Relaxed structures: SiSn

The crystal structure of SiSn was changed from I-4m2 to zinc blende, CsCl type, wurtzite or NiAs type. The composition was held, and the atoms and the lattice relaxed within each structure's symmetry.

SiSn (I-4m2), unstable to distortion according to a learned potential, relaxed in LDA (VASP):
{"group": "I-4m2", "cell": {"a": 5.292, "c": 2.978}, "sites": [["Si", "2a", 0, 0, 0], ["Sn", "2c", 0, 0.5, 0.25]]}

SiSn (I-4m2), unstable to distortion according to a learned potential, relaxed in LAK (VASP):
{"group": "I-4m2", "cell": {"a": 5.343, "c": 3.098}, "sites": [["Si", "2a", 0, 0, 0], ["Sn", "2c", 0, 0.5, 0.25]]}

SiSn (I-4m2), unstable to distortion according to a learned potential, relaxed in optB88-vdW (SIESTA):
{"group": "I-4m2", "cell": {"a": 5.471, "c": 3.092}, "sites": [["Si", "2a", 0, 0, 0], ["Sn", "2c", 0, 0.5, 0.25]]}

SiSn (F-43m), relaxed in LDA (VASP):
{"group": "F-43m", "cell": {"a": 5.981}, "sites": [["Si", "4d", 0.25, 0.25, 0.75], ["Sn", "4a", 0, 0, 0]]}

SiSn (F-43m), relaxed in optB88-vdW (SIESTA):
{"group": "F-43m", "cell": {"a": 6.113}, "sites": [["Si", "4d", 0.25, 0.25, 0.75], ["Sn", "4a", 0, 0, 0]]}

SiSn (Pm-3m), unstable to distortion according to a learned potential, relaxed in PBEsol (our DFT code):
{"group": "Pm-3m", "cell": {"a": 3.445}, "sites": [["Si", "1b", 0.5, 0.5, 0.5], ["Sn", "1a", 0, 0, 0]]}

SiSn (Pm-3m), unstable to distortion according to a learned potential, relaxed in LAK (VASP):
{"group": "Pm-3m", "cell": {"a": 3.486}, "sites": [["Si", "1b", 0.5, 0.5, 0.5], ["Sn", "1a", 0, 0, 0]]}

SiSn (Pm-3m), unstable to distortion according to a learned potential, relaxed in optB88-vdW (SIESTA):
{"group": "Pm-3m", "cell": {"a": 3.571}, "sites": [["Si", "1b", 0.5, 0.5, 0.5], ["Sn", "1a", 0, 0, 0]]}

SiSn (P63mc), relaxed in optB88-vdW (SIESTA):
{"group": "P6_3mc", "cell": {"a": 4.308, "c": 7.113}, "sites": [["Si", "2b", "1/3", "2/3", 0.3749], ["Sn", "2b", "1/3", "2/3", 0.0011]]}

SiSn (P63/mmc), relaxed in LDA (VASP):
{"group": "P6_3/mmc", "cell": {"a": 3.798, "c": 6.968}, "sites": [["Si", "2c", "1/3", "2/3", 0.25], ["Sn", "2a", 0, 0, 0]]}

SiSn (P63/mmc), relaxed in LAK (VASP):
{"group": "P6_3/mmc", "cell": {"a": 3.973, "c": 6.82}, "sites": [["Si", "2c", "1/3", "2/3", 0.25], ["Sn", "2a", 0, 0, 0]]}

SiSn (P63/mmc), relaxed in optB88-vdW (SIESTA):
{"group": "P6_3/mmc", "cell": {"a": 3.965, "c": 7.086}, "sites": [["Si", "2c", "1/3", "2/3", 0.25], ["Sn", "2a", 0, 0, 0]]}
